Orthorhombic CaZrIr4 from first principles

CaZrIr4 was modelled from SrIr2 (Fd-3m) by replacing Sr by Ca, then making a 2 + 2 superlattice of Ca and Zr (001) planes.

Method
The geometry is from PBEsol (VASP, 450 eV cutoff) under symmetry constraints. Values from the machine-learned potential PET-OMAD-S follow a separate relaxation.

Computing times, on virtual CPUs of a shared server
Method | k-points | One run
PBEsol (VASP) | 6×6×4 | 5.8 min on 2 CPUs
PET-OMAD-S | n/a | under 1 s on 1 CPU
One run is the wall time to compute the 12-atom cell from scratch, at fixed geometry with those k-points, plus any analysis of its bands, orbitals and charges, which differs between methods.

The density of states is a broadened average over interpolated bands, and can be 20% or more from the value at the Fermi level itself.

Structure
The crystal is orthorhombic (Pmma). Its primitive cell in POSCAR format:
CaZrIr4
1.0
5.3356 0 0
0 5.2295 0
0 0 7.3435
Zr Ca Ir
2 2 8
Direct
0 0.5 0.2458
0 0 0.5042
0.5 0 0.7563
0.5 0.5 0.9937
0.5 0.25 0.375
0 0.75 0.875
0.235 0 0.1418
0.765 0.5 0.6082
0.5 0.75 0.375
0 0.25 0.875
0.765 0 0.1418
0.235 0.5 0.6082

Stability
At 0 K, PET-OMAD-S finds it unstable, with imaginary vibration at the zone centre (down to 31i cm⁻¹).

Properties
Formation energy (eV/atom): PBEsol gives −0.565, PET-OMAD-S gives −0.550
Volume per atom (Å³): PBEsol gives 17.08, PET-OMAD-S gives 16.99
Bulk modulus (GPa): PET-OMAD-S gives 204
Density of states within 0.4 eV of E_F (states/eV per atom): PBEsol gives 0.73

It has no band gap in PBEsol, and the states at the Fermi level are mainly Ir d.